Relaxed structures: Hf4TaNb3N8

In Hf4TaNb3N8, one Hf atom in 8 (site 3 of 4) was replaced by Zr or W. All runs used one cell of 32 atoms, in which the atoms and the lattice relaxed.

Hf4TaNb3N8 (Pm), relaxed in HSE06:
{"group": "Pm", "cell": {"a": 7.584, "b": 3.047, "c": 7.625, "beta": 92.16}, "sites": [["Hf", "1a", 0.4496, 0, 0.2046], ["Hf", "1a", 0.5495, 0, 0.7952], ["Hf", "1b", 0.2896, 0.5, 0.5345], ["Hf", "1b", 0.7107, 0.5, 0.4659], ["N", "1a", 0.2502, 0, 0.7486], ["N", "1a", 0.5004, 0, 0.4995], ["N", "1a", 0.7496, 0, 0.2499], ["N", "1a", 0.9978, 0, 0.9998], ["N", "1b", 0.0001, 0.5, 0.5005], ["N", "1b", 0.2408, 0.5, 0.2389], ["N", "1b", 0.5011, 0.5, 0.0005], ["N", "1b", 0.7601, 0.5, 0.7624], ["Nb", "1a", 0.0376, 0, 0.2879], ["Nb", "1a", 0.9638, 0, 0.7125], ["Nb", "1b", 0.2046, 0.5, 0.9505], ["Ta", "1b", 0.7946, 0.5, 0.0488]]}

Zr substituting for Hf (site 3 of 4) in Hf4TaNb3N8 (Pm), 1 in 8, relaxed in r2SCAN:
32
Lattice="0 6.1129 0 0.4735 0 -7.6072 -7.6543 -3.0565 -0.1605" pbc="T T T"
N -7.181 0 -7.743
N -7.18 3.056 -7.747
Nb -4.993 0 -7.444
Nb -4.993 3.056 -7.445
Ta 0.005 1.526 -6.048
Ta 0.005 4.587 -6.048
N -5.47 -1.529 -5.898
N -5.47 1.529 -5.898
N -1.561 0 -5.758
N -1.556 3.056 -5.737
Hf -3.228 1.528 -5.479
Hf -3.228 4.585 -5.479
Hf -5.823 0 -4.304
Hf -5.827 3.056 -4.302
N -7.41 -1.516 -3.975
N -7.41 1.516 -3.975
N -3.603 0 -3.893
N -3.587 3.056 -3.887
Zr -1.357 0 -3.461
Hf -1.353 3.056 -3.459
Hf -3.957 -1.529 -2.293
Hf -3.957 1.529 -2.293
N -5.608 0 -2.025
N -5.609 3.056 -2.028
N -1.723 1.543 -1.867
N -1.723 4.569 -1.867
Nb -7.181 -1.525 -1.713
Nb -7.181 1.525 -1.713
Nb -2.188 0 -0.337
Nb -2.19 3.056 -0.328
N -3.831 -1.527 -0.082
N -3.831 1.527 -0.082

Zr substituting for Hf (site 3 of 4) in Hf4TaNb3N8 (Pm), 1 in 8, relaxed in PBEsol:
32
Lattice="0 6.0839 0 0.4552 0 -7.5547 -7.5982 -3.042 -0.1744" pbc="T T T"
N -7.143 -3.042 -7.713
N 0.454 3.042 -7.535
Nb -4.967 0 -7.404
Nb -4.967 3.042 -7.405
Ta 0 1.519 -6.005
Ta 0 4.565 -6.005
N -5.433 -1.522 -5.875
N -5.433 1.522 -5.875
N -1.551 0 -5.725
N -1.546 3.042 -5.707
Hf -3.206 1.521 -5.446
Hf -3.206 4.563 -5.446
Hf -5.783 0 -4.279
Hf -5.787 3.042 -4.276
N -7.363 -1.511 -3.96
N -7.363 1.511 -3.96
N -3.582 0 -3.872
N -3.568 3.042 -3.867
Zr -1.357 0 -3.445
Hf -1.355 3.042 -3.444
Hf -3.941 -1.521 -2.286
Hf -3.941 1.521 -2.286
N -5.584 0 -2.016
N -5.585 3.042 -2.019
N -1.719 1.534 -1.852
N -1.719 4.55 -1.852
Nb -7.14 -1.518 -1.718
Nb -7.14 1.518 -1.718
Nb -2.176 0 -0.34
Nb -2.179 3.042 -0.33
N -3.802 -1.52 -0.089
N -3.802 1.52 -0.089

Zr substituting for Hf (site 3 of 4) in Hf4TaNb3N8 (Pm), 1 in 8, relaxed in HSE06:
32
Lattice="0 6.0966 0 0.4573 0 -7.5739 -7.6248 -3.0483 -0.1743" pbc="T T T"
N -7.167 0 -7.731
N -7.166 3.048 -7.733
Nb -4.992 0 -7.424
Nb -4.992 3.048 -7.425
Ta -0.009 1.522 -6.027
Ta -0.009 4.575 -6.027
N -5.465 -1.525 -5.892
N -5.465 1.525 -5.892
N -1.565 0 -5.734
N -1.562 3.048 -5.719
Hf -3.227 1.524 -5.464
Hf -3.227 4.573 -5.464
Hf -5.81 0 -4.302
Hf -5.813 3.048 -4.301
N -7.39 -1.516 -3.969
N -7.39 1.516 -3.969
N -3.593 0 -3.881
N -3.58 3.048 -3.876
Zr -1.356 0 -3.439
Hf -1.353 3.048 -3.439
Hf -3.944 -1.525 -2.287
Hf -3.944 1.525 -2.287
N -5.594 0 -2.024
N -5.594 3.048 -2.026
N -1.711 1.536 -1.855
N -1.711 4.561 -1.855
Nb -7.155 -1.521 -1.716
Nb -7.155 1.521 -1.716
Nb -2.177 0 -0.339
Nb -2.179 3.048 -0.331
N -3.817 -1.523 -0.089
N -3.817 1.523 -0.089

W substituting for Hf (site 3 of 4) in Hf4TaNb3N8 (Pm), 1 in 8, relaxed in r2SCAN:
32
Lattice="0 6.0572 0 0.5228 0 -7.6116 -7.6281 -3.0286 -0.1094" pbc="T T T"
N -3.297 -1.516 -7.647
N 0.523 0 -7.61
N -3.297 1.516 -7.647
Nb -4.919 0 -7.41
Nb -4.928 3.029 -7.414
Ta 0.071 1.517 -6.064
Ta 0.071 4.541 -6.064
N -5.381 -1.511 -5.852
N -5.381 1.511 -5.852
N -1.469 0 -5.677
N -1.492 3.029 -5.729
Hf -3.144 1.507 -5.427
Hf -3.144 4.55 -5.427
Hf -5.774 0 -4.27
Hf -5.781 3.029 -4.262
N -3.515 0 -3.837
N 0.23 1.485 -3.826
N -3.548 3.029 -3.85
N 0.23 4.572 -3.826
W -1.341 0 -3.478
Hf -1.336 3.029 -3.475
Hf -3.932 -1.51 -2.236
Hf -3.932 1.51 -2.236
N -5.607 0 -2
N -5.606 3.029 -1.994
N -1.73 1.472 -1.903
N -1.73 4.585 -1.903
Nb -7.183 -1.517 -1.699
Nb -7.183 1.517 -1.699
Nb -2.193 0 -0.305
Nb -2.183 3.029 -0.303
N 0 3.029 -0.007

W substituting for Hf (site 3 of 4) in Hf4TaNb3N8 (Pm), 1 in 8, relaxed in PBEsol:
32
Lattice="0 6.0322 0 0.5005 0 -7.5556 -7.5731 -3.0161 -0.1271" pbc="T T T"
N 0.499 0 -7.554
N -3.287 1.511 -7.602
N -3.287 4.522 -7.602
Nb -4.897 0 -7.37
Nb -4.906 3.016 -7.372
Ta 0.06 1.512 -6.02
Ta 0.06 4.52 -6.02
N -5.352 -1.504 -5.829
N -5.352 1.504 -5.829
N -1.489 3.016 -5.699
N -1.463 0 -5.639
Hf -3.131 1.502 -5.397
Hf -3.131 4.53 -5.397
Hf -5.74 0 -4.243
Hf -5.743 3.016 -4.24
N -3.492 0 -3.816
N 0.211 1.473 -3.796
N -3.532 3.016 -3.831
N 0.211 4.559 -3.796
W -1.341 0 -3.451
Hf -1.339 3.016 -3.455
Hf -3.921 -1.506 -2.237
Hf -3.921 1.506 -2.237
N -5.581 0 -1.994
N -5.579 3.016 -1.986
N -1.723 1.464 -1.888
N -1.723 4.569 -1.888
Nb -7.137 -1.513 -1.702
Nb -7.137 1.513 -1.702
Nb -2.181 0 -0.307
Nb -2.172 3.016 -0.315
N -0.002 3.016 -0.009

W substituting for Hf (site 3 of 4) in Hf4TaNb3N8 (Pm), 1 in 8, relaxed in HSE06:
32
Lattice="0 6.0375 0 0.5073 0 -7.5839 -7.5964 -3.0187 -0.1223" pbc="T T T"
N -3.3 -1.511 -7.624
N -3.3 1.511 -7.624
Nb -4.918 0 -7.395
Nb -4.927 3.019 -7.401
Ta 0.061 1.511 -6.046
Ta 0.061 4.527 -6.046
N -5.37 -1.507 -5.848
N -5.37 1.507 -5.848
N -1.47 0 -5.66
N -1.493 3.019 -5.715
Hf -3.14 1.503 -5.415
Hf -3.14 4.535 -5.415
Hf -5.755 0 -4.271
Hf -5.769 3.019 -4.259
N -3.507 0 -3.83
N 0.225 1.483 -3.81
N -3.543 3.019 -3.84
N 0.225 4.555 -3.81
W -1.341 0 -3.469
Hf -1.335 3.019 -3.462
Hf -3.912 -1.503 -2.226
Hf -3.912 1.503 -2.226
N -5.593 0 -1.999
N -5.592 3.019 -1.993
N -1.723 1.466 -1.892
N -1.723 4.571 -1.892
Nb -7.157 -1.511 -1.706
Nb -7.157 1.511 -1.706
Nb -2.184 0 -0.306
Nb -2.172 3.019 -0.301
N -7.595 -3.019 -0.129
N 0 3.019 -0.015
